Relaxed structures: ScTaO4

In ScTaO4, one O atom in 24 (next to 1 Sc and 2 Ta) was replaced by N or S. All runs used one cell of 36 atoms, in which the atoms and the lattice relaxed.

ScTaO4 (P21/c), relaxed in r2SCAN (VASP):
{"group": "P2_1/c", "cell": {"a": 5.718, "b": 4.785, "c": 5.687, "beta": 112.86}, "sites": [["O", "4e", 0.1682, 0.1824, 0.3646], ["O", "4e", 0.363, 0.7069, 0.6684], ["Sc", "2a", 0, 0, 0], ["Ta", "2d", 0.5, 0, 0.5]]}

N substituting for O (next to 1 Sc and 2 Ta) in ScTaO4 (P21/c), 1 in 24, spin-polarized, relaxed in r2SCAN (VASP):
36
Lattice="-2.2263 4.7792 5.2465 -5.7346 -4.8 0.004 3.4867 -4.7951 5.2669" pbc="T T T"
O -1.266 -1.523 0.722
O -2.821 -3.401 1.735
O -5.581 -3.926 1.917
Ta -3.983 -4.794 2.625
Sc -1.115 -2.408 2.629
Sc -1.139 2.359 2.632
O -2.384 -0.89 3.332
O -2.395 -5.661 3.358
N -5.135 -1.411 3.502
O 0.594 -1.402 3.496
O -3.952 -3.78 4.349
O 1.786 -3.804 4.374
O -3.918 0.999 4.35
O -0.972 -3.261 4.545
O -0.981 1.473 4.563
Ta 0.644 -2.389 5.245
Ta 0.623 -7.189 5.268
Sc -2.235 -4.785 5.266
Sc 3.474 -4.789 5.266
Ta -5.134 -2.445 5.292
Sc -2.261 -0.05 5.269
O -3.511 -6.302 5.97
O -3.51 -1.562 6.001
O -0.526 -5.774 6.129
O -6.263 -1.012 6.123
O -0.531 -1.004 6.144
O -5.054 -3.426 7.047
O 0.689 -3.386 6.961
O -2.082 -3.914 7.181
O -2.085 0.845 7.176
Ta -0.473 -4.78 7.873
Sc -3.36 -2.413 7.9
Ta -0.49 -0.03 7.884
O 1.108 -0.904 8.616
O -1.65 -1.425 8.776
O -3.199 -3.297 9.815

N substituting for O (next to 1 Sc and 2 Ta) in ScTaO4 (P21/c), 1 in 24, spin-polarized, relaxed in PBEsol (VASP):
36
Lattice="-2.2278 4.773 5.2289 -5.7116 -4.7871 0.0092 3.4697 -4.7843 5.2368" pbc="T T T"
O -1.256 -1.514 0.726
O -2.811 -3.389 1.734
O -5.567 -3.909 1.911
Ta -3.972 -4.783 2.617
Sc -1.112 -2.404 2.618
Sc -1.139 2.357 2.624
O -2.382 -5.648 3.346
O -2.377 -0.893 3.326
N -5.119 -1.407 3.49
O 0.588 -1.404 3.475
O -3.941 -3.774 4.341
O -3.909 0.996 4.345
O 1.776 -3.8 4.356
O -0.98 -3.256 4.522
O -0.989 1.471 4.539
Sc -2.232 -4.775 5.242
Sc 3.457 -4.776 5.234
Ta 0.634 -2.389 5.228
Ta -5.118 -2.422 5.258
Sc -2.257 -0.043 5.25
O -3.498 -6.281 5.949
O -3.498 -1.547 5.98
O -0.53 -5.754 6.094
O -6.251 -1 6.101
O -0.536 -0.992 6.109
O 0.677 -3.373 6.937
O -5.04 -3.406 7.026
O -2.091 -3.9 7.148
O -2.093 0.851 7.145
Ta -0.493 -4.783 7.844
Ta -0.491 -0.018 7.845
Sc -3.359 -2.399 7.867
O 1.101 -0.9 8.58
O -1.652 -1.421 8.731
O -3.206 -3.283 9.773
Ta -1.608 -2.398 10.465

S substituting for O (next to 1 Sc and 2 Ta) in ScTaO4 (P21/c), 1 in 24, relaxed in r2SCAN (VASP):
36
Lattice="-2.214 4.7562 5.2682 -5.8083 -4.8746 0.0482 3.4588 -4.8308 5.3386" pbc="T T T"
O -1.304 -1.508 0.762
O -2.859 -3.472 1.744
O -5.623 -4.01 1.914
Ta -4.02 -4.851 2.647
Sc -1.189 2.217 2.618
Sc -1.133 -2.434 2.658
O -2.457 -5.728 3.43
O -2.427 -0.913 3.355
O 0.551 -1.367 3.558
S -5.49 -1.131 3.743
O -3.821 1.08 4.337
O 1.8 -3.826 4.434
O -4.006 -3.911 4.468
O -0.969 -3.297 4.569
O -0.944 1.35 4.591
Ta 0.648 -2.333 5.229
Sc -7.92 -0.21 5.248
Sc -2.263 -4.855 5.33
Sc -2.327 -0.167 5.332
Ta -5.045 2.297 5.256
Ta -5.204 -2.737 5.491
O -3.596 -6.389 6.081
O -3.609 -1.682 6.084
O -0.574 -5.841 6.227
O -0.573 -1.062 6.226
O -6.396 -1.274 6.401
O 0.683 -3.425 6.959
O -2.044 -3.871 7.181
O -5.101 -3.602 7.236
O -2.134 0.783 7.204
Ta -0.404 -4.754 7.82
Sc -3.398 -2.501 8.018
Ta -0.575 -0.112 8.022
O 0.91 -1.117 8.692
O -1.776 -1.449 8.912
O -3.229 -3.398 9.944

S substituting for O (next to 1 Sc and 2 Ta) in ScTaO4 (P21/c), 1 in 24, relaxed in PBEsol (VASP):
36
Lattice="-2.214 4.7424 5.2483 -5.7864 -4.858 0.055 3.4394 -4.8145 5.3083" pbc="T T T"
O -1.291 -1.496 0.764
O -2.846 -3.456 1.742
O -5.601 -3.987 1.894
Ta -4.01 -4.829 2.643
Sc -1.13 -2.426 2.646
Sc -1.179 2.204 2.601
O -2.446 -5.711 3.418
O -2.434 -0.929 3.35
O 0.537 -1.356 3.536
S -5.508 -1.098 3.752
O -3.81 1.075 4.326
O 1.798 -3.814 4.418
O -3.993 -3.897 4.451
O -0.97 -3.293 4.548
O -0.946 1.336 4.553
Ta 0.644 -2.331 5.201
Sc -7.874 -0.22 5.218
Ta -5.035 2.302 5.247
Sc -2.261 -4.844 5.311
Sc -2.323 -0.169 5.31
Ta -5.194 -2.725 5.473
O -3.583 -6.361 6.062
O -3.602 -1.673 6.055
O -0.587 -5.826 6.205
O -0.578 -1.052 6.195
O -6.385 -1.278 6.384
O 0.667 -3.407 6.931
O -2.055 -3.855 7.145
O -5.091 -3.579 7.221
O -2.144 0.785 7.165
Ta -0.419 -4.732 7.8
Sc -3.393 -2.486 7.986
Ta -0.582 -0.106 7.983
O 0.894 -1.127 8.646
O -1.788 -1.437 8.875
O -3.23 -3.389 9.895
